Fe4Ti4Ge5Sn2 (Fmm2)

The starting structure is that of Ni4Ti4Ge7 (I4/mmm), with Ni replaced by Fe, and the Ge on one of its sites replaced by Sn.

VASP relaxed the atoms and the lattice in PBE, with PBE PAW potentials (Ti_pv, Fe_pv, Ge_d, Sn_d), a 520 eV cutoff, Gaussian smearing of 0.1 eV and 5×5×5 k-points along the computed cell's own vectors. The spins are collinear and spin–orbit coupling is left out, so no moment has an orbital part. An atom's moment is the part within a sphere round it, so the atoms' moments needn't add up to the cell's. In a test, such moments on V to Ni lay typically 0.2 to 0.4 μB from measured ordered moments. In a test, a search of spin orders like the one below ended with antiparallel spins for three in four known antiferromagnets, and with parallel ones for seven in eight ferromagnets.

Computing times, on virtual CPUs of a shared Intel Xeon server
Method | k-points | Work | Runs | Total CPU time
PBE (VASP) | 5×5×5 | 1 cell of 30 atoms, relaxed | 6 | 26 h
A total includes any relaxation, mostly from another method's geometry, and further runs for band edges, spin states, other properties or references, whose cells and meshes can differ.

The relaxed crystal lies within 0.1 Å of the higher symmetry I4/mmm. In a test of crystals so near a higher symmetry, about one in twenty had stopped over 1 meV per atom short of its minimum. The PBE formation energy is against the pure elements, each relaxed by the same method, and has no fitted corrections. In a test on known compounds, such values lay typically 0.05 eV per atom from measured enthalpies, and over 0.18 in one case of ten. It doesn't show whether the crystal is stable against other compounds.

Property | Method and value
Net spin moment of the 30-atom cell | PBE gives 6.16 μB
Formation energy | PBE gives −0.293 eV/atom
Volume | PBE gives 15.50 Å³ per atom

In PBE the state given has antiparallel spins that don't cancel, and no gap or one of under 0.1 eV. Its spins started with sizes of 3 μB on Fe. The crystal was first relaxed from a start with parallel spins, and two other patterns of signs were then tried at that geometry. The lower lay 4 meV per atom of Fe below the first state, so it was relaxed in its turn and is the one given. The first had parallel spins, with a net moment of 11.66 μB for this cell. So small a difference leaves the true order open. The relaxation kept the symmetry of the atoms and their starting spins. Any distortions of under 0.02 Å were then averaged out. The crystal started in the space group I4/mmm and ended in Fmm2. That change may belong to this one state at 0 K, and need not be seen in a sample.

The crystal is orthorhombic, Fmm2 (No. 42), with a = 5.099 Å, b = 19.113 Å, c = 19.090 Å. These and the sites are of the conventional cell, and the computed one has 30 atoms.

Element | Site | Position | Spin moment in PBE (μB)
Ti | 8c | 0, 0.3731, 0.4996 | −0.01
Ti | 4a | 0, 0, 0.1281 | 0.11
Ti | 4a | 0, 0, 0.8737 | 0.00
Ti | 8c | 0, 0.0930, 0.4066 | 0.04
Ti | 8c | 0, 0.4059, 0.0943 | −0.05
Fe | 16e | 0.2497, 0.1068, 0.2493 | 1.61
Fe | 8b | 1/4, 1/4, 0.3934 | 1.67
Fe | 8b | 1/4, 1/4, 0.1063 | −1.65
Ge | 8c | 0, 0.2017, 0.2977 | −0.04
Ge | 8c | 0, 0.2977, 0.2022 | 0.00
Ge | 8d | 0.2522, 0, 0.0006 | 0.00
Ge | 8c | 0, 0.1401, 0.1395 | 0.00
Ge | 8c | 0, 0.3605, 0.3599 | −0.06
Sn | 8c | 0, 0.2977, 0.0001 | 0.00
Sn | 4a | 0, 0, 0.2972 | −0.05
Sn | 4a | 0, 0, 0.7030 | −0.05